Relaxed structures: InGa2P3

In InGa2P3, one Ga atom in 12 (site 3 of 4) was replaced by Si or Cd. All runs used one cell of 36 atoms, in which the atoms and the lattice relaxed.

InGa2P3 (P3m1), relaxed in r2SCAN (VASP):
{"group": "P3m1", "cell": {"a": 3.956, "c": 19.475}, "sites": [["Ga", "1a", 0, 0, 0.4931], ["Ga", "1b", "1/3", "2/3", 0.3336], ["Ga", "1b", "1/3", "2/3", 0.8334], ["Ga", "1c", "2/3", "1/3", 0.1739], ["In", "1a", 0, 0, 0.0044], ["In", "1c", "2/3", "1/3", 0.664], ["P", "1a", 0, 0, 0.1352], ["P", "1a", 0, 0, 0.6137], ["P", "1b", "1/3", "2/3", 0.4548], ["P", "1b", "1/3", "2/3", 0.954], ["P", "1c", "2/3", "1/3", 0.2951], ["P", "1c", "2/3", "1/3", 0.7949]]}

Si substituting for Ga (site 3 of 4) in InGa2P3 (P3m1), 1 in 12, relaxed in r2SCAN (VASP):
{"group": "P31m", "cell": {"a": 6.868, "c": 19.383}, "sites": [["Ga", "2b", "1/3", "2/3", 0.4934], ["Ga", "3c", 0, 0.3344, 0.1741], ["Ga", "3c", 0, 0.6663, 0.8329], ["Ga", "3c", 0, 0.6706, 0.3327], ["In", "1a", 0, 0, 0.0049], ["In", "2b", "1/3", "2/3", 0.0046], ["In", "3c", 0, 0.3331, 0.6634], ["P", "1a", 0, 0, 0.1367], ["P", "1a", 0, 0, 0.6086], ["P", "2b", "1/3", "2/3", 0.136], ["P", "2b", "1/3", "2/3", 0.6138], ["P", "3c", 0, 0.332, 0.7943], ["P", "3c", 0, 0.3357, 0.2965], ["P", "3c", 0, 0.6667, 0.9541], ["P", "3c", 0, 0.6789, 0.456], ["Si", "1a", 0, 0, 0.4923]]}

Si substituting for Ga (site 3 of 4) in InGa2P3 (P3m1), 1 in 12, relaxed in PBEsol (VASP):
{"group": "P31m", "cell": {"a": 6.843, "c": 19.321}, "sites": [["Ga", "2b", "1/3", "2/3", 0.4935], ["Ga", "3c", 0, 0.3342, 0.1738], ["Ga", "3c", 0, 0.6662, 0.8329], ["Ga", "3c", 0, 0.6706, 0.3324], ["In", "1a", 0, 0, 0.0051], ["In", "2b", "1/3", "2/3", 0.0048], ["In", "3c", 0, 0.3331, 0.6638], ["P", "1a", 0, 0, 0.1366], ["P", "1a", 0, 0, 0.6091], ["P", "2b", "1/3", "2/3", 0.1359], ["P", "2b", "1/3", "2/3", 0.6139], ["P", "3c", 0, 0.3321, 0.7944], ["P", "3c", 0, 0.3358, 0.2964], ["P", "3c", 0, 0.6667, 0.9541], ["P", "3c", 0, 0.6779, 0.4558], ["Si", "1a", 0, 0, 0.4923]]}

Cd substituting for Ga (site 3 of 4) in InGa2P3 (P3m1), 1 in 12, relaxed in r2SCAN (VASP):
{"group": "P31m", "cell": {"a": 6.883, "c": 19.53}, "sites": [["Cd", "1a", 0, 0, 0.4914], ["Ga", "2b", "1/3", "2/3", 0.4909], ["Ga", "3c", 0, 0.3322, 0.1732], ["Ga", "3c", 0, 0.6626, 0.3327], ["Ga", "3c", 0, 0.6675, 0.8344], ["In", "1a", 0, 0, 0.0043], ["In", "2b", "1/3", "2/3", 0.0046], ["In", "3c", 0, 0.3356, 0.6655], ["P", "1a", 0, 0, 0.1344], ["P", "1a", 0, 0, 0.6206], ["P", "2b", "1/3", "2/3", 0.1352], ["P", "2b", "1/3", "2/3", 0.6131], ["P", "3c", 0, 0.3307, 0.2939], ["P", "3c", 0, 0.3351, 0.7966], ["P", "3c", 0, 0.6486, 0.4526], ["P", "3c", 0, 0.6668, 0.9549]]}

Cd substituting for Ga (site 3 of 4) in InGa2P3 (P3m1), 1 in 12, relaxed in PBEsol (VASP):
{"group": "P31m", "cell": {"a": 6.86, "c": 19.451}, "sites": [["Cd", "1a", 0, 0, 0.4912], ["Ga", "2b", "1/3", "2/3", 0.4906], ["Ga", "3c", 0, 0.3323, 0.1733], ["Ga", "3c", 0, 0.6629, 0.3328], ["Ga", "3c", 0, 0.6673, 0.8341], ["In", "1a", 0, 0, 0.0045], ["In", "2b", "1/3", "2/3", 0.0048], ["In", "3c", 0, 0.3355, 0.6654], ["P", "1a", 0, 0, 0.1346], ["P", "1a", 0, 0, 0.62], ["P", "2b", "1/3", "2/3", 0.1353], ["P", "2b", "1/3", "2/3", 0.6129], ["P", "3c", 0, 0.3308, 0.2941], ["P", "3c", 0, 0.3349, 0.7965], ["P", "3c", 0, 0.6503, 0.453], ["P", "3c", 0, 0.6668, 0.9549]]}
